Relaxed structures: CrRu5

In CrRu5, a fraction x of the Ru atoms was replaced by Ir. Every composition used one cell of 6 atoms with 5 of these sites, and the atoms and the lattice relaxed.

CrRu5 (Amm2), relaxed in PBEsol (Quantum ESPRESSO):
{"group": "Amm2", "cell": {"a": 4.216, "b": 2.676, "c": 13.834}, "sites": [["Cr", "2a", 0, 0, 0.0002], ["Ru", "2a", 0, 0, 0.335], ["Ru", "2a", 0, 0, 0.6628], ["Ru", "2b", 0.5, 0, 0.1087], ["Ru", "2b", 0.5, 0, 0.4464], ["Ru", "2b", 0.5, 0, 0.7783]]}

CrIr2Ru3 (Amm2), relaxed in PBEsol (Quantum ESPRESSO):
{"group": "Amm2", "cell": {"a": 4.24, "b": 2.691, "c": 13.915}, "sites": [["Cr", "2a", 0, 0, 0.9994], ["Ir", "2a", 0, 0, 0.6641], ["Ir", "2b", 0.5, 0, 0.8922], ["Ru", "2a", 0, 0, 0.337], ["Ru", "2b", 0.5, 0, 0.2218], ["Ru", "2b", 0.5, 0, 0.554]]}

CrIr3Ru2 (Amm2), relaxed in PBEsol (Quantum ESPRESSO):
{"group": "Amm2", "cell": {"a": 4.258, "b": 2.69, "c": 13.97}, "sites": [["Cr", "2a", 0, 0, 0.0018], ["Ir", "2a", 0, 0, 0.3353], ["Ir", "2a", 0, 0, 0.6615], ["Ir", "2b", 0.5, 0, 0.4468], ["Ru", "2b", 0.5, 0, 0.1087], ["Ru", "2b", 0.5, 0, 0.7773]]}

CrIr4Ru (Amm2), relaxed in PBEsol (Quantum ESPRESSO):
{"group": "Amm2", "cell": {"a": 4.285, "b": 2.695, "c": 14.0}, "sites": [["Cr", "2a", 0, 0, 0.9994], ["Ir", "2a", 0, 0, 0.3377], ["Ir", "2a", 0, 0, 0.6638], ["Ir", "2b", 0.5, 0, 0.555], ["Ir", "2b", 0.5, 0, 0.8906], ["Ru", "2b", 0.5, 0, 0.222]]}
